Relaxed structures: V2Os

In V2Os, every V atom was replaced by Nb or Ta. Each began in the structure of V2Os, and the atoms and the lattice relaxed within its symmetry.

V2Os (P-3m1), relaxed in r2SCAN (VASP):
{"group": "P-3m1", "cell": {"a": 4.16, "c": 2.684}, "sites": [["Os", "1a", 0, 0, 0], ["V", "2d", "1/3", "2/3", 0.3387]]}

V2Os (P-3m1), relaxed in OFR2 (VASP):
{"group": "P-3m1", "cell": {"a": 4.147, "c": 2.671}, "sites": [["Os", "1a", 0, 0, 0], ["V", "2d", "1/3", "2/3", 0.339]]}

Nb2Os (P-3m1), relaxed in r2SCAN (VASP):
{"group": "P-3m1", "cell": {"a": 4.469, "c": 2.848}, "sites": [["Nb", "2d", "1/3", "2/3", 0.3332], ["Os", "1a", 0, 0, 0]]}

Ta2Os (P-3m1), relaxed in r2SCAN (VASP):
{"group": "P-3m1", "cell": {"a": 4.469, "c": 2.862}, "sites": [["Os", "1a", 0, 0, 0], ["Ta", "2d", "1/3", "2/3", 0.3229]]}

Ta2Os (P-3m1), relaxed in PBEsol (VASP):
{"group": "P-3m1", "cell": {"a": 4.45, "c": 2.838}, "sites": [["Os", "1a", 0, 0, 0], ["Ta", "2d", "1/3", "2/3", 0.3243]]}

Ta2Os (P-3m1), relaxed in OFR2 (VASP):
{"group": "P-3m1", "cell": {"a": 4.454, "c": 2.846}, "sites": [["Os", "1a", 0, 0, 0], ["Ta", "2d", "1/3", "2/3", 0.3232]]}

Nb2Os (P-3m1), held on the lattice of V2Os, relaxed in r2SCAN (VASP):
{"group": "P-3m1", "cell": {"a": 4.16, "c": 2.684}, "sites": [["Nb", "2d", "1/3", "2/3", 0.3475], ["Os", "1a", 0, 0, 0]]}
